Mg2Cd2ZnHg3Te8 (Cm)

Mg2Cd2ZnHg3Te8 was derived from MgCdHg2Se4 (Pmm2; itself made from CdHgSe2 by substitution) by replacing Se by Te, then replacing 25% of the Hg by Zn in an ordered pattern.

Method
Structure relaxed by r2SCAN in the program VASP. Also run on that structure: the hybrid r2SCANh (VASP). Relaxed separately: PBE (VASP).

Computing times, on virtual CPUs of a shared server
Method | k-points | One run
r2SCAN (VASP) | 4×4×3 | not given
r2SCAN (GPAW) | 4×4×3 | 24 min on 8 CPUs
PBE (VASP) | 4×4×3 | not given
r2SCANh (VASP) | 2×2×2 | not given
One run is the wall time to compute the 16-atom cell from scratch, at fixed geometry with those k-points, plus any analysis of its bands, orbitals and charges, which differs between methods.

Spin-orbit coupling is left out of the properties listed below, though the crystal holds Hg and Te.

Structure
Monoclinic, Cm (No. 8), with a = 12.932 Å, b = 9.184 Å, c = 9.178 Å, β = 90.0°
Mg 4b (0.2508, 0.248, 0.996)
Te 4b (0.1195, 0.262, 0.754), 2a (0.8696, 0, 0.000), 2a (0.3769, 0, 0.986), 4b (0.1292, 0.249, 0.247), 2a (0.8747, 0, 0.500), 2a (0.3807, 0, 0.512)
Cd 4b (0.2492, 0.248, 0.505)
Zn 2a (0.5000, 0, 0.750)
Hg 2a (0.0010, 0, 0.752), 2a (0.4995, 0, 0.248), 2a (0, 0, 0.248)

Properties
Band gap (eV): r2SCAN gives 0.86, r2SCANh gives 1.35, PBE gives 0.38
Formation energy (eV/atom): r2SCAN gives −0.537, PBE gives −0.441
Volume per atom (Å³): r2SCAN gives 34.06, PBE gives 35.10
Harmonic-mean electron mass (m_e): r2SCAN gives 0.081, PBE gives 0.042
Harmonic-mean hole mass (m_e): r2SCAN gives 0.20, PBE gives 0.12

In r2SCAN the gap is direct in this ordered cell; the valence edge is mainly Te p; the conduction edge is mainly Hg s and Te s.

Stability
At 0 K, the machine-learned potential PET-MAD-S 1.6 finds no imaginary vibration in a supercell of 64 atoms.